Relaxed structures: Au3Sn2Sb

The outermost plane of Sn on both faces of a (110) film of Au3Sn2Sb was replaced by Si, Ge or In. The film has 24 atoms in its cell. They relaxed, at the in-plane lattice that an earlier step gave it.

A (110) film of Au3Sn2Sb, about 13 Å thick (on the ordered crystal's own axes), relaxed in PBEsol:
24
Lattice="6.8362 0.0005 0 -2.0459 6.6388 0 0 0 24.0079" pbc="T T F"
Sn 1.546 5.248 6.385
Sn -1.725 5.623 6.458
Au 3.581 3.402 6.737
Au 4.898 0.848 6.929
Sb 1.774 2.9 8.716
Au -0.028 5.087 8.715
Au 0.243 0.583 8.759
Sb 5.306 2.784 8.808
Sn 5.389 0.163 10.913
Au 3.567 2.433 10.916
Au 1.714 4.589 10.902
Sn 2.001 0.172 10.962
Sn 0.045 4.191 13.046
Au 5.316 1.931 13.092
Sn 3.494 4.201 13.095
Au -1.713 6.413 13.106
Sb 3.577 1.58 15.2
Au 1.804 3.78 15.249
Sb 0.273 1.464 15.292
Au 0.029 5.915 15.293
Au 3.985 3.515 17.079
Au 5.302 0.962 17.27
Sn 1.726 5.379 17.55
Sn -1.545 5.754 17.623

A (110) film of Au3Sn2Sb, about 13 Å thick (on the ordered crystal's own axes), relaxed in r2SCAN:
24
Lattice="6.8362 0.0005 0 -2.0459 6.6388 0 0 0 24.0079" pbc="T T F"
Sn 1.492 5.265 6.221
Sn -1.699 5.682 6.377
Au 3.565 3.487 6.67
Au 4.845 0.84 6.867
Au -0.025 5.128 8.638
Au 0.229 0.616 8.731
Sb 5.283 2.8 8.736
Sb 1.746 2.972 8.656
Sn 1.992 0.169 10.935
Sn 5.39 0.187 10.914
Au 3.562 2.43 10.881
Au 1.703 4.607 10.905
Au 5.321 1.934 13.127
Sn 0.055 4.194 13.072
Sn 3.493 4.176 13.094
Au -1.702 6.394 13.103
Sb 3.599 1.563 15.272
Au 1.818 3.747 15.277
Sb 0.301 1.392 15.352
Au 0.026 5.874 15.37
Au 4.038 3.523 17.141
Au 5.318 0.877 17.338
Sn 1.7 5.32 17.631
Sn -1.491 5.737 17.787

A (110) film of Au3Sn2Sb, about 13 Å thick (on the ordered crystal's own axes), with Si for the outermost Sn, relaxed in PBEsol:
24
Lattice="6.8362 0.0005 0 -2.0459 6.6388 0 0 0 24.2377" pbc="T T F"
Si 1.692 5.544 6.604
Au 3.331 3.726 7.031
Si 4.188 5.983 7.071
Au 4.475 1.137 7.21
Au -0.325 5.443 7.953
Au -0.027 0.84 8.913
Sb 1.389 3.28 8.916
Sb 5.12 3.125 9.018
Sn 1.949 0.046 10.696
Au 3.378 2.37 11.014
Sn 5.207 0.243 11.07
Au 1.624 4.585 11.261
Au -1.623 6.417 12.977
Au 5.505 1.994 13.224
Sn 3.676 4.12 13.167
Sn 0.098 4.317 13.542
Sb 3.763 1.238 15.22
Sb 0.658 1.083 15.322
Au 2.073 3.523 15.325
Au 0.326 5.559 16.285
Au 4.408 3.227 17.028
Au 5.552 0.638 17.206
Si 2.649 5.019 17.167
Si 5.145 5.459 17.634

A (110) film of Au3Sn2Sb, about 13 Å thick (on the ordered crystal's own axes), with Ge for the outermost Sn, relaxed in PBEsol:
24
Lattice="6.8362 0.0005 0 -2.0459 6.6388 0 0 0 24.2377" pbc="T T F"
Ge 4.994 5.862 6.769
Ge 2.121 5.488 6.896
Au 3.849 3.637 7.081
Au 5.037 1.124 7.216
Au 0.186 5.237 8.493
Sb 1.877 2.829 8.792
Au 0.251 0.512 9.018
Sb 5.529 2.979 9.152
Au 1.682 4.56 10.935
Au 3.568 2.409 11.002
Sn 2.031 0.135 11.074
Sn 5.357 0.171 11.106
Sn 3.526 4.193 13.132
Au 5.315 1.955 13.235
Sn 0.016 4.229 13.164
Au -1.681 6.442 13.303
Sb 3.354 1.384 15.086
Au 1.796 3.851 15.22
Sb 0.17 1.534 15.446
Au -0.185 5.765 15.744
Au 3.846 3.24 17.022
Au 5.033 0.726 17.157
Ge 4.716 5.515 17.341
Ge 1.843 5.141 17.469

A (110) film of Au3Sn2Sb, about 13 Å thick (on the ordered crystal's own axes), with Ge for the outermost Sn, relaxed in r2SCAN:
24
Lattice="6.8362 0.0005 0 -2.0459 6.6388 0 0 0 24.2377" pbc="T T F"
Ge 4.97 5.952 6.639
Ge 2.094 5.525 6.684
Au 3.843 3.72 7.04
Au 5.025 1.142 7.146
Au 0.177 5.259 8.326
Sb 1.81 2.902 8.716
Au 0.226 0.473 8.999
Sb 5.511 2.98 9.09
Au 1.685 4.568 10.924
Sn 2.015 0.105 11.033
Au 3.537 2.384 10.959
Sn 5.347 0.204 11.121
Sn 3.536 4.16 13.116
Sn 0.032 4.258 13.205
Au 5.346 1.98 13.279
Au -1.684 6.434 13.314
Sb 3.372 1.383 15.147
Au 1.821 3.89 15.238
Sb 0.237 1.461 15.522
Au -0.176 5.743 15.912
Au 3.858 3.222 17.092
Au 5.04 0.644 17.197
Ge 1.867 5.05 17.599
Ge 4.743 5.477 17.554

A (110) film of Au3Sn2Sb, about 13 Å thick (on the ordered crystal's own axes), with In for the outermost Sn, relaxed in PBEsol:
24
Lattice="6.8362 0.0005 0 -2.0459 6.6388 0 0 0 24.2377" pbc="T T F"
In 1.534 5.371 6.586
In 5.01 5.585 6.649
Au 3.487 3.315 6.788
Au 5.066 0.947 6.854
Sb 1.732 2.877 8.827
Sb 5.268 2.726 8.884
Au -0.119 5.052 8.856
Au 0.215 0.593 8.959
Au 3.561 2.411 11.001
Au 1.714 4.567 10.999
Sn 2.005 0.151 11.079
Sn 5.361 0.171 11.082
Au 5.322 1.953 13.237
Sn 0.042 4.212 13.159
Sn 3.521 4.192 13.156
Au -1.713 6.435 13.238
Au 1.832 3.771 15.278
Sb 0.315 1.486 15.411
Sb 3.615 1.638 15.354
Au 0.12 5.95 15.382
Au 5.396 1.049 17.45
Au 3.816 3.417 17.384
In 1.827 5.418 17.589
In -1.533 5.631 17.652

A (110) film of Au3Sn2Sb, about 13 Å thick (on the ordered crystal's own axes), with In for the outermost Sn, relaxed in r2SCAN:
24
Lattice="6.8362 0.0005 0 -2.0459 6.6388 0 0 0 24.2377" pbc="T T F"
In 1.415 5.429 6.423
In 5.008 5.65 6.55
Au 3.405 3.419 6.71
Au 5.009 0.964 6.75
Sb 5.21 2.735 8.788
Sb 1.666 2.943 8.77
Au -0.164 5.08 8.812
Au 0.174 0.622 8.937
Au 3.548 2.407 10.957
Au 1.707 4.584 10.998
Sn 1.986 0.148 11.051
Sn 5.35 0.203 11.092
Sn 3.533 4.161 13.145
Sn 0.06 4.215 13.187
Au -1.706 6.418 13.239
Au 5.335 1.957 13.281
Au 1.872 3.741 15.301
Sb 3.673 1.629 15.45
Au 0.165 5.922 15.426
Sb 0.381 1.42 15.467
Au 5.478 0.944 17.527
Au 3.874 3.4 17.487
In 1.829 5.352 17.687
In -1.415 5.573 17.815
